Relaxed structures: WReS4

In WReS4, every Re atom was replaced by Nb or Mo. Each began in the structure of WReS4, and the atoms and the lattice relaxed within its symmetry.

WNbS4 (P-6m2), held on the lattice of WReS4, relaxed in PBE+D3(BJ) (VASP):
{"group": "P-6m2", "cell": {"a": 3.146, "c": 12.007}, "sites": [["Nb", "1d", "1/3", "2/3", 0.5], ["S", "2g", 0, 0, 0.3652], ["S", "2h", "1/3", "2/3", 0.1311], ["W", "1a", 0, 0, 0]]}
